Relaxed structures: TiAu4

In TiAu4, one Au atom in 24 was replaced by Ni or Ga. All runs used one cell of 30 atoms, in which the atoms and the lattice relaxed.

TiAu4 (C2/m), relaxed in r2SCAN:
{"group": "C2/m", "cell": {"a": 9.22, "b": 3.985, "c": 6.521, "beta": 134.98}, "sites": [["Au", "4i", 0.1056, 0.5, 0.8122], ["Au", "4i", 0.2068, 0, 0.6012], ["Ti", "2a", 0, 0, 0]]}

TiAu4 (C2/m), relaxed in r2SCAN+rVV10:
{"group": "C2/m", "cell": {"a": 9.172, "b": 3.969, "c": 6.486, "beta": 134.98}, "sites": [["Au", "4i", 0.1055, 0.5, 0.8116], ["Au", "4i", 0.2063, 0, 0.6009], ["Ti", "2a", 0, 0, 0]]}

TiAu4 (C2/m), relaxed in HISS:
{"group": "C2/m", "cell": {"a": 9.22, "b": 3.944, "c": 6.517, "beta": 134.95}, "sites": [["Au", "4i", 0.1051, 0.5, 0.8124], ["Au", "4i", 0.2074, 0, 0.6023], ["Ti", "2a", 0, 0, 0]]}

TiAu4 (C2/m), relaxed in HSE06:
{"group": "C2/m", "cell": {"a": 9.227, "b": 3.963, "c": 6.523, "beta": 134.96}, "sites": [["Au", "4i", 0.1055, 0.5, 0.8125], ["Au", "4i", 0.2072, 0, 0.6017], ["Ti", "2a", 0, 0, 0]]}

Ni substituting for Au in TiAu4 (C2/m), 1 in 24, relaxed in r2SCAN:
30
Lattice="3.256 -3.2649 5.9269 3.256 -3.2649 -5.9269 6.4805 6.4981 0" pbc="T T T"
Au 3.988 -1.375 -4.019
Ti 6.477 -0.079 -4.015
Au 9.07 1.324 -3.954
Ti 3.259 -3.258 -1.987
Au 5.806 -1.914 -1.967
Au 8.4 -0.719 -1.976
Au 4.531 0.671 -1.956
Au 11.103 0.672 -1.987
Au 7.157 1.87 -1.989
Au 1.943 -0.661 -1.948
Au 5.154 -3.94 0
Au 7.869 -2.625 0
Au 10.446 -1.354 0
Au 3.915 -1.323 0
Ti 0.051 0.02 0
Ti 6.479 -0.013 0
Au 9.05 1.323 0
Ni 2.568 1.446 0
Au 5.095 2.535 0
Au 7.819 3.91 0
Au 1.943 -0.661 1.948
Ti 3.259 -3.258 1.987
Au 5.806 -1.914 1.967
Au 8.4 -0.719 1.976
Au 4.531 0.671 1.956
Au 11.103 0.672 1.987
Au 7.157 1.87 1.989
Au 3.988 -1.375 4.019
Ti 6.477 -0.079 4.015
Au 9.07 1.324 3.954

Ni substituting for Au in TiAu4 (C2/m), 1 in 24, relaxed in PBEsol:
30
Lattice="3.2181 -3.2231 5.9144 3.2181 -3.2231 -5.9144 6.4139 6.4239 0" pbc="T T T"
Au 3.937 -1.345 -4
Ti 6.409 -0.068 -3.999
Au 8.969 1.308 -3.946
Ti 3.219 -3.215 -1.981
Au 5.745 -1.897 -1.962
Au 8.314 -0.704 -1.971
Au 4.485 0.666 -1.953
Au 10.973 0.671 -1.981
Au 7.081 1.863 -1.982
Au 1.921 -0.651 -1.947
Au 5.102 -3.888 0
Au 7.78 -2.592 0
Au 3.87 -1.297 0
Au 10.33 -1.326 0
Ti 0.056 0.026 0
Ti 6.411 -0.01 0
Au 8.953 1.308 0
Ni 2.532 1.397 0
Au 5.044 2.509 0
Au 7.728 3.871 0
Au 1.921 -0.651 1.947
Ti 3.219 -3.215 1.981
Au 5.745 -1.897 1.962
Au 8.314 -0.704 1.971
Au 4.485 0.666 1.953
Au 10.973 0.671 1.981
Au 7.081 1.863 1.982
Au 8.969 1.308 3.946
Au 3.937 -1.345 4
Ti 6.409 -0.068 3.999

Ni substituting for Au in TiAu4 (C2/m), 1 in 24, relaxed in r2SCAN+rVV10:
30
Lattice="3.2359 -3.2429 5.9121 3.2359 -3.2429 -5.9121 6.4443 6.4582 0" pbc="T T T"
Au 3.961 -1.36 -4.005
Ti 6.44 -0.073 -4.001
Au 9.017 1.314 -3.944
Ti 3.237 -3.235 -1.981
Au 5.774 -1.905 -1.961
Au 8.354 -0.711 -1.971
Au 4.505 0.668 -1.951
Au 11.033 0.671 -1.981
Au 7.115 1.865 -1.983
Au 1.932 -0.655 -1.945
Au 5.126 -3.912 0
Au 7.821 -2.608 0
Au 3.889 -1.309 0
Au 10.383 -1.339 0
Ti 0.054 0.023 0
Ti 6.442 -0.012 0
Au 8.998 1.314 0
Ni 2.55 1.419 0
Au 5.068 2.521 0
Au 7.769 3.887 0
Au 1.932 -0.655 1.945
Ti 3.237 -3.235 1.981
Au 5.774 -1.905 1.961
Au 8.354 -0.711 1.971
Au 4.505 0.668 1.951
Au 11.033 0.671 1.981
Au 7.115 1.865 1.983
Au 9.017 1.314 3.944
Au 3.961 -1.36 4.005
Ti 6.44 -0.073 4.001

Ni substituting for Au in TiAu4 (C2/m), 1 in 24, relaxed in HSE06:
30
Lattice="3.2607 -3.2667 5.8924 3.2607 -3.2667 -5.8924 6.4879 6.5 0" pbc="T T T"
Au 3.983 -1.375 -3.992
Ti 6.481 -0.088 -3.999
Au 9.085 1.325 -3.933
Ti 3.264 -3.258 -1.977
Au 5.816 -1.915 -1.961
Au 8.408 -0.716 -1.967
Au 11.114 0.665 -1.973
Au 7.167 1.869 -1.979
Au 1.942 -0.658 -1.939
Au 4.545 0.668 -1.943
Au 5.161 -3.941 0
Au 7.869 -2.623 0
Au 10.452 -1.367 0
Au 3.922 -1.331 0
Ti 0.052 0.023 0
Ti 6.487 -0.013 0
Au 9.065 1.323 0
Ni 2.577 1.461 0
Au 5.115 2.54 0
Au 7.837 3.91 0
Au 1.942 -0.658 1.939
Au 4.545 0.668 1.943
Ti 3.264 -3.258 1.977
Au 5.816 -1.915 1.961
Au 8.408 -0.716 1.967
Au 11.114 0.665 1.973
Au 7.167 1.869 1.979
Au 9.085 1.325 3.933
Au 3.983 -1.375 3.992
Ti 6.481 -0.088 3.999

Ga substituting for Au in TiAu4 (C2/m), 1 in 24, relaxed in r2SCAN:
30
Lattice="3.226 -3.2347 6.0622 3.226 -3.2347 -6.0622 6.4733 6.4907 0" pbc="T T T"
Au 3.957 -1.339 -4.082
Ti 6.475 0.016 -4.012
Au 9.02 1.353 -4.033
Ti 3.224 -3.227 -2.022
Au 5.775 -1.893 -1.986
Au 1.912 -0.667 -2.002
Au 8.358 -0.67 -1.998
Au 4.518 0.705 -2.035
Au 11.037 0.716 -2.033
Au 7.125 1.915 -2.018
Au 5.111 -3.917 0
Au 7.853 -2.593 0
Au 3.885 -1.312 0
Au 10.393 -1.313 0
Ti 6.441 0.015 0
Ti 12.907 0.024 0
Ga 2.609 1.285 0
Au 9.001 1.353 0
Au 5.091 2.549 0
Au 7.779 3.929 0
Ti 3.224 -3.227 2.022
Au 5.775 -1.893 1.986
Au 1.912 -0.667 2.002
Au 8.358 -0.67 1.998
Au 4.518 0.705 2.035
Au 11.037 0.716 2.033
Au 7.125 1.915 2.018
Ti 6.475 0.016 4.012
Au 9.02 1.353 4.033
Au 3.957 -1.339 4.082

Ga substituting for Au in TiAu4 (C2/m), 1 in 24, relaxed in PBEsol:
30
Lattice="3.2 -3.2044 6.0164 3.2 -3.2044 -6.0164 6.4207 6.4295 0" pbc="T T T"
Au 3.915 -1.323 -4.046
Ti 6.42 0.015 -3.984
Au 8.946 1.335 -4.006
Ti 3.198 -3.196 -2.007
Au 5.733 -1.883 -1.979
Au 1.897 -0.658 -1.985
Au 8.296 -0.662 -1.988
Au 4.487 0.692 -2.017
Au 10.939 0.706 -2.018
Au 7.07 1.903 -2.001
Au 5.077 -3.879 0
Au 7.774 -2.565 0
Au 3.859 -1.297 0
Au 10.3 -1.299 0
Ti 6.396 0.013 0
Ti 12.793 0.023 0
Ga 2.589 1.278 0
Au 8.934 1.336 0
Au 5.057 2.528 0
Au 7.717 3.895 0
Ti 3.198 -3.196 2.007
Au 5.733 -1.883 1.979
Au 1.897 -0.658 1.985
Au 8.296 -0.662 1.988
Au 4.487 0.692 2.017
Au 10.939 0.706 2.018
Au 7.07 1.903 2.001
Au 3.915 -1.323 4.046
Ti 6.42 0.015 3.984
Au 8.946 1.335 4.006

Ga substituting for Au in TiAu4 (C2/m), 1 in 24, relaxed in r2SCAN+rVV10:
30
Lattice="3.207 -3.2156 6.0418 3.207 -3.2156 -6.0418 6.4365 6.4538 0" pbc="T T T"
Au 3.931 -1.328 -4.066
Ti 6.436 0.017 -3.999
Au 8.968 1.343 -4.021
Ti 3.205 -3.209 -2.015
Au 5.743 -1.886 -1.981
Au 1.903 -0.662 -1.996
Au 8.313 -0.664 -1.994
Au 4.492 0.698 -2.026
Au 10.969 0.712 -2.026
Au 7.085 1.908 -2.01
Au 5.084 -3.893 0
Au 7.801 -2.576 0
Au 3.863 -1.3 0
Au 10.329 -1.3 0
Ti 6.406 0.015 0
Ti 12.832 0.026 0
Ga 2.595 1.281 0
Au 8.952 1.343 0
Au 5.064 2.536 0
Au 7.732 3.907 0
Ti 3.205 -3.209 2.015
Au 5.743 -1.886 1.981
Au 1.903 -0.662 1.996
Au 8.313 -0.664 1.994
Au 4.492 0.698 2.026
Au 10.969 0.712 2.026
Au 7.085 1.908 2.01
Ti 6.436 0.017 3.999
Au 8.968 1.343 4.021
Au 3.931 -1.328 4.066

Ga substituting for Au in TiAu4 (C2/m), 1 in 24, relaxed in HISS:
30
Lattice="3.1744 -3.2342 6.1151 3.1744 -3.2342 -6.1151 6.3663 6.4862 0" pbc="T T T"
Au 3.901 -1.326 -4.076
Au 8.876 1.344 -4.066
Ti 6.367 0.029 -4.035
Au 1.905 -0.681 -2.072
Ti 3.177 -3.237 -2.04
Au 5.682 -1.876 -1.989
Au 8.228 -0.672 -2.005
Au 4.439 0.725 -2.041
Au 10.85 0.693 -2.042
Au 7.015 1.92 -2.026
Au 5.044 -3.914 0
Au 7.714 -2.62 0
Au 3.818 -1.308 0
Au 10.221 -1.327 0
Ti 0.065 0.029 0
Ti 6.334 0.034 0
Ga 2.46 1.228 0
Au 8.864 1.345 0
Au 4.958 2.542 0
Au 7.648 3.927 0
Ti 3.177 -3.237 2.04
Au 5.682 -1.876 1.989
Au 8.228 -0.672 2.005
Au 4.439 0.725 2.041
Au 10.85 0.693 2.042
Au 7.015 1.92 2.026
Au 1.905 -0.681 2.072
Ti 6.367 0.029 4.035
Au 3.901 -1.326 4.076
Au 8.876 1.344 4.066

Ga substituting for Au in TiAu4 (C2/m), 1 in 24, relaxed in HSE06:
30
Lattice="3.2544 -3.2212 5.9971 3.2544 -3.2212 -5.9971 6.5502 6.4836 0" pbc="T T T"
Au 3.963 -1.327 -4.04
Ti 6.546 -0.001 -3.981
Au 9.111 1.368 -3.992
Ti 3.241 -3.202 -2.007
Au 5.83 -1.89 -1.961
Au 8.435 -0.666 -1.98
Au 1.903 -0.638 -1.964
Au 4.581 0.704 -2.011
Au 11.138 0.738 -2.021
Au 7.205 1.913 -2.001
Au 5.126 -3.898 0
Au 7.951 -2.59 0
Au 3.915 -1.296 0
Au 10.493 -1.297 0
Ti 6.521 0.005 0
Ti 13.007 0.051 0
Ga 2.746 1.316 0
Au 9.092 1.358 0
Au 5.225 2.566 0
Au 7.884 3.941 0
Ti 3.241 -3.202 2.007
Au 5.83 -1.89 1.961
Au 8.435 -0.666 1.98
Au 1.903 -0.638 1.964
Au 4.581 0.704 2.011
Au 11.138 0.738 2.021
Au 7.205 1.913 2.001
Au 3.963 -1.327 4.04
Ti 6.546 -0.001 3.981
Au 9.111 1.368 3.992
